Crystal record: La2RuRhGe2 (P-4m2)

This crystal was derived from Sr2RuRhGe2 (P-4m2) by replacing Sr by La.

PBEsol: plane-wave DFT (our DFT code), gave the structure
PET-OMat-S: machine-learned potential, relaxed for itself

Computing times, on virtual CPUs of a shared AMD EPYC server
Method | k-points | One run
PBEsol (our DFT code) | 9×9×5 | 25 s on 1 CPU
revTPSS (VASP) | 9×9×5 | not given
HSE06 (our DFT code) | 7×7×4 | 63 s on 4 CPUs
PET-OMat-S | n/a | under 1 s on 1 CPU
One run is the wall time to compute the 6-atom cell from scratch, at fixed geometry with those k-points, plus any analysis of its bands, orbitals and charges, which differs between methods.

The plasma energy is the unscreened one, from the bands' slopes on the Fermi surface, which was sampled on a fine grid of its own, and not on the k-mesh. It is not the plasmon's energy, which is shifted by transitions between bands. Among metals that have been measured, Drude fits to optical data mostly come within 10% of such values for simple and noble metals. They are up to about 40% lower for transition metals and their compounds, and lower still for strongly correlated ones. The mean over directions is a root mean square. The resistivity is only the part that phonons cause in a perfect, ordered crystal, by the Boltzmann equation with harmonic phonons and no thermal expansion. In tests, half of 74 compounds measured 1.1 to 2 times r2SCAN's value, or 1.2 to 2.1 times PBEsol's, in part from their defects. A quarter measured more, carbides often several times as much, and a few about a third less than was computed. The mean over directions is the inverse of the mean conductivity, and is near a polycrystal's value.

Method | Formation energy (eV/atom) | Volume per atom (Å³) | Resistivity from phonons at 300 K (mean over directions), in μΩ cm | Drude plasma energy (mean over directions), in eV
PBEsol | −0.810 | 21.24 | 57.5 | 2.66
PET-OMat-S | −0.774 | 22.27 | n/a | n/a

It has no band gap in PBEsol. It has none in HSE06 either. r2SCAN-L in the program VASP has no result, as it failed a test of convergence.

At 0 K, PBEsol finds no imaginary vibration in a supercell of 108 atoms.

data_La2RuRhGe2
_symmetry_space_group_name_H-M 'P-4m2'
_symmetry_Int_Tables_number 115
_cell_length_a 4.227
_cell_length_b 4.227
_cell_length_c 7.133
_cell_angle_alpha 90
_cell_angle_beta 90
_cell_angle_gamma 90
loop_
_atom_site_label
_atom_site_fract_x
_atom_site_fract_y
_atom_site_fract_z
Ge1 0.5 0 0.189
La1 0 0.5 0.3159
Ru1 0 0 0
Rh1 0.5 0.5 0